LuScSe2BrCl (Pmm2)

This crystal was modelled from LuScS2Br2 (Pmm2) by replacing 50% of the Br by Cl in an ordered pattern, then replacing S by Se.

r2SCAN+D3(BJ): meta-GGA DFT (our DFT code), gave the structure
HSE06+D3: hybrid DFT (VASP), relaxed for itself
rVV10: plane-wave DFT (our DFT code), relaxed for itself

Computing times, on virtual CPUs of a shared AMD EPYC server
Method | k-points | One run
r2SCAN+D3(BJ) (our DFT code) | 6×5×3 | 44 s on 1 CPU
r2SCAN+D3(BJ) (VASP) | 6×5×3 | not given
rVV10 (our DFT code) | 6×5×3 | 26 s on 1 CPU
r2SCAN (VASP) | 6×5×3 | not given
TASK (GPAW) | 6×5×3 | not given
HSE06+D3 (VASP) | 4×3×2 | not given
DD-RSH-CAM (VASP) | 4×3×2 | not given
One run is the wall time to compute the 6-atom cell from scratch, at fixed geometry with those k-points, plus any analysis of its bands, orbitals and charges, which differs between methods. One run of DD-RSH-CAM (VASP) leaves out the run for its permittivity. Semilocal runs correct the energies, forces and stresses of HSE06+D3 (VASP) for a coarse k-mesh, and a single run's time leaves them out.

The formation energy's elemental references include the Br2 molecule. HSE06+D3 (VASP): In tests on layered crystals, this functional mostly had a layer's own lattice within 1%, but put the layers 2 to 3% too far apart. The HSE06+D3 k-mesh is coarse, which can put its gap about 0.05 eV off.

Property | r2SCAN+D3(BJ) | HSE06+D3 | rVV10
Band gap (eV) | 1.81 | 2.53 | 1.37
Formation energy (eV/atom) | −2.190 | n/a | −1.934
Volume per atom (Å³) | 27.03 | 28.16 | 27.52
Bulk modulus (GPa) | n/a | n/a | 30
Harmonic-mean electron mass (m_e) | 1.459 | n/a | 1.401
Shear modulus (GPa) | n/a | n/a | 17

In r2SCAN+D3(BJ) the gap is indirect; the valence edge is mainly Se p; the conduction edge is mainly Sc d. LDA in the program VASP disagrees on the harmonic-mean electron mass, giving 0.905 m_e. Local-orbital rev-vdW-DF2 in the program CP2K has no result, as it failed a test of convergence.

At 0 K, r2SCAN+D3(BJ) finds no imaginary vibration at the zone centre.

The crystal is orthorhombic (Pmm2). Its primitive cell in POSCAR format:
LuScSe2BrCl
1.0
3.8606 0 0
0 5.4364 0
0 0 7.7264
Se Sc Cl Br Lu
2 1 1 1 1
Direct
0 0.5 0.0212
0.5 0 0.2443
0.5 0.5 0.2691
0 0.5 0.4793
0.5 0 0.7358
0 0 0.9858

Lu has 2 Br at 2.73 and 4 Se at 2.73 to 2.78 Å; Sc has 2 Cl at 2.52 and 4 Se at 2.72 Å.